Relaxed structures: ScInAl2N4

In ScInAl2N4, every Al atom was replaced by Ga or Y. Each began in the structure of ScInAl2N4, and the atoms and the lattice relaxed within its symmetry.

ScInAl2N4 (C2/m), relaxed in AM05 (VASP):
{"group": "C2/m", "cell": {"a": 10.186, "b": 3.058, "c": 5.246, "beta": 99.74}, "sites": [["Al", "4i", 0.2496, 0, 0.2505], ["In", "2b", 0, 0.5, 0], ["N", "4i", 0.1367, 0.5, 0.3852], ["N", "4i", 0.1411, 0, 0.8779], ["Sc", "2c", 0, 0, 0.5]]}

ScInAl2N4 (C2/m), relaxed in HSE06 (our DFT code):
{"group": "C2/m", "cell": {"a": 10.168, "b": 3.054, "c": 5.247, "beta": 99.83}, "sites": [["Al", "4i", 0.2498, 0, 0.2503], ["In", "2b", 0, 0.5, 0], ["N", "4i", 0.1363, 0.5, 0.3846], ["N", "4i", 0.1404, 0, 0.8777], ["Sc", "2c", 0, 0, 0.5]]}

ScInAl2N4 (C2/m), relaxed in HISS (our DFT code):
{"group": "C2/m", "cell": {"a": 10.12, "b": 3.04, "c": 5.224, "beta": 99.88}, "sites": [["Al", "4i", 0.2499, 0, 0.2502], ["In", "2b", 0, 0.5, 0], ["N", "4i", 0.136, 0.5, 0.3838], ["N", "4i", 0.1399, 0, 0.8779], ["Sc", "2c", 0, 0, 0.5]]}

ScInGa2N4 (C2/m), relaxed in r2SCAN (our DFT code):
{"group": "C2/m", "cell": {"a": 10.31, "b": 3.134, "c": 5.372, "beta": 100.04}, "sites": [["Ga", "4i", 0.2488, 0, 0.2502], ["In", "2b", 0, 0.5, 0], ["N", "4i", 0.1321, 0.5, 0.3837], ["N", "4i", 0.136, 0, 0.8781], ["Sc", "2c", 0, 0, 0.5]]}

ScInGa2N4 (C2/m), relaxed in PBEsol (our DFT code):
{"group": "C2/m", "cell": {"a": 10.287, "b": 3.13, "c": 5.36, "beta": 99.94}, "sites": [["Ga", "4i", 0.2482, 0, 0.2501], ["In", "2b", 0, 0.5, 0], ["N", "4i", 0.1317, 0.5, 0.3844], ["N", "4i", 0.1361, 0, 0.8777], ["Sc", "2c", 0, 0, 0.5]]}

ScInGa2N4 (C2/m), relaxed in HSE06 (our DFT code):
{"group": "C2/m", "cell": {"a": 10.284, "b": 3.125, "c": 5.361, "beta": 100.02}, "sites": [["Ga", "4i", 0.2487, 0, 0.2499], ["In", "2b", 0, 0.5, 0], ["N", "4i", 0.1317, 0.5, 0.3834], ["N", "4i", 0.1357, 0, 0.8778], ["Sc", "2c", 0, 0, 0.5]]}

ScInGa2N4 (C2/m), relaxed in HISS (our DFT code):
{"group": "C2/m", "cell": {"a": 10.224, "b": 3.105, "c": 5.329, "beta": 100.06}, "sites": [["Ga", "4i", 0.2489, 0, 0.2499], ["In", "2b", 0, 0.5, 0], ["N", "4i", 0.132, 0.5, 0.3827], ["N", "4i", 0.1356, 0, 0.8782], ["Sc", "2c", 0, 0, 0.5]]}

ScInY2N4 (C2/m), relaxed in r2SCAN (our DFT code):
{"group": "C2/m", "cell": {"a": 11.003, "b": 3.365, "c": 5.84, "beta": 99.79}, "sites": [["In", "2b", 0, 0.5, 0], ["N", "4i", 0.1201, 0.5, 0.3846], ["N", "4i", 0.1223, 0, 0.8668], ["Sc", "2c", 0, 0, 0.5], ["Y", "4i", 0.2491, 0, 0.25]]}

ScInY2N4 (C2/m), relaxed in AM05 (VASP):
{"group": "C2/m", "cell": {"a": 10.92, "b": 3.347, "c": 5.809, "beta": 99.75}, "sites": [["In", "2b", 0, 0.5, 0], ["N", "4i", 0.1205, 0.5, 0.3861], ["N", "4i", 0.1231, 0, 0.8662], ["Sc", "2c", 0, 0, 0.5], ["Y", "4i", 0.249, 0, 0.25]]}

ScInY2N4 (C2/m), relaxed in HSE06 (our DFT code):
{"group": "C2/m", "cell": {"a": 10.973, "b": 3.354, "c": 5.818, "beta": 99.82}, "sites": [["In", "2b", 0, 0.5, 0], ["N", "4i", 0.1201, 0.5, 0.3841], ["N", "4i", 0.1224, 0, 0.8671], ["Sc", "2c", 0, 0, 0.5], ["Y", "4i", 0.2491, 0, 0.2498]]}

ScInY2N4 (C2/m), relaxed in HISS (our DFT code):
{"group": "C2/m", "cell": {"a": 10.95, "b": 3.343, "c": 5.797, "beta": 99.84}, "sites": [["In", "2b", 0, 0.5, 0], ["N", "4i", 0.1198, 0.5, 0.3827], ["N", "4i", 0.1218, 0, 0.868], ["Sc", "2c", 0, 0, 0.5], ["Y", "4i", 0.249, 0, 0.2496]]}

ScInGa2N4 (C2/m), held on the lattice of ScInAl2N4, relaxed in r2SCAN (our DFT code):
{"group": "C2/m", "cell": {"a": 10.204, "b": 3.061, "c": 5.257, "beta": 99.81}, "sites": [["Ga", "4i", 0.2489, 0, 0.2505], ["In", "2b", 0, 0.5, 0], ["N", "4i", 0.1325, 0.5, 0.3831], ["N", "4i", 0.1364, 0, 0.8772], ["Sc", "2c", 0, 0, 0.5]]}

ScInGa2N4 (C2/m), held on the lattice of ScInAl2N4, relaxed in PBEsol (our DFT code):
{"group": "C2/m", "cell": {"a": 10.185, "b": 3.059, "c": 5.247, "beta": 99.74}, "sites": [["Ga", "4i", 0.2484, 0, 0.2505], ["In", "2b", 0, 0.5, 0], ["N", "4i", 0.1321, 0.5, 0.3838], ["N", "4i", 0.1365, 0, 0.8767], ["Sc", "2c", 0, 0, 0.5]]}

ScInGa2N4 (C2/m), held on the lattice of ScInAl2N4, relaxed in HSE06 (our DFT code):
{"group": "C2/m", "cell": {"a": 10.168, "b": 3.054, "c": 5.247, "beta": 99.83}, "sites": [["Ga", "4i", 0.2488, 0, 0.2503], ["In", "2b", 0, 0.5, 0], ["N", "4i", 0.1321, 0.5, 0.3829], ["N", "4i", 0.1361, 0, 0.8769], ["Sc", "2c", 0, 0, 0.5]]}

ScInGa2N4 (C2/m), held on the lattice of ScInAl2N4, relaxed in HISS (our DFT code):
{"group": "C2/m", "cell": {"a": 10.12, "b": 3.04, "c": 5.224, "beta": 99.88}, "sites": [["Ga", "4i", 0.2491, 0, 0.2503], ["In", "2b", 0, 0.5, 0], ["N", "4i", 0.1323, 0.5, 0.3823], ["N", "4i", 0.1359, 0, 0.8772], ["Sc", "2c", 0, 0, 0.5]]}
